Relaxed structures: Sc6Al2CN

One point defect at a time was put into Sc6Al2CN: Al vacancy; Sc-on-Al antisite. The perfect cell has 40 atoms. Its lattice was held, and the atoms relaxed.

Sc6Al2CN (Fm-3m), relaxed in r2SCAN:
{"group": "Fm-3m", "cell": {"a": 8.903}, "sites": [["Al", "8c", 0.25, 0.25, 0.25], ["C", "4a", 0, 0, 0], ["N", "4b", 0, 0, 0.5], ["Sc", "24e", 0, 0, 0.2509]]}

Sc6Al2CN (Fm-3m), relaxed in PBEsol:
{"group": "Fm-3m", "cell": {"a": 8.836}, "sites": [["Al", "8c", 0.25, 0.25, 0.25], ["C", "4a", 0, 0, 0], ["N", "4b", 0, 0, 0.5], ["Sc", "24e", 0, 0, 0.251]]}

A neutral Al vacancy in Sc6Al2CN (Fm-3m), 40-atom cell, relaxed in r2SCAN:
{"group": "P-43m", "cell": {"a": 8.903}, "sites": [["Al", "1b", 0.5, 0.5, 0.5], ["Al", "3c", 0, 0.5, 0.5], ["Al", "3d", 0, 0, 0.5], ["C", "4e", 0.2496, 0.2496, 0.2496], ["N", "4e", 0.2493, 0.2493, 0.7507], ["Sc", "12i", 0.0008, 0.2542, 0.7458], ["Sc", "12i", 0.2504, 0.2504, 0.5009]]}

A neutral Al vacancy in Sc6Al2CN (Fm-3m), 40-atom cell, relaxed in PBEsol:
{"group": "P-43m", "cell": {"a": 8.836}, "sites": [["Al", "1b", 0.5, 0.5, 0.5], ["Al", "3c", 0, 0.5, 0.5], ["Al", "3d", 0, 0, 0.5], ["C", "4e", 0.2493, 0.2493, 0.2493], ["N", "4e", 0.2493, 0.2493, 0.7507], ["Sc", "12i", 0.001, 0.2543, 0.7457], ["Sc", "12i", 0.2504, 0.2504, 0.501]]}

A neutral Sc-on-Al antisite in Sc6Al2CN (Fm-3m), 40-atom cell, relaxed in r2SCAN:
{"group": "P-43m", "cell": {"a": 8.903}, "sites": [["Al", "1b", 0.5, 0.5, 0.5], ["Al", "3c", 0, 0.5, 0.5], ["Al", "3d", 0, 0, 0.5], ["C", "4e", 0.2492, 0.2492, 0.2492], ["N", "4e", 0.253, 0.253, 0.747], ["Sc", "1a", 0, 0, 0], ["Sc", "12i", 0.0028, 0.2536, 0.7464], ["Sc", "12i", 0.2519, 0.2519, 0.4999]]}

A neutral Sc-on-Al antisite in Sc6Al2CN (Fm-3m), 40-atom cell, relaxed in PBEsol:
{"group": "P-43m", "cell": {"a": 8.836}, "sites": [["Al", "1b", 0.5, 0.5, 0.5], ["Al", "3c", 0, 0.5, 0.5], ["Al", "3d", 0, 0, 0.5], ["C", "4e", 0.2491, 0.2491, 0.2491], ["N", "4e", 0.2528, 0.2528, 0.7472], ["Sc", "1a", 0, 0, 0], ["Sc", "12i", 0.0027, 0.2536, 0.7464], ["Sc", "12i", 0.2521, 0.2521, 0.5]]}
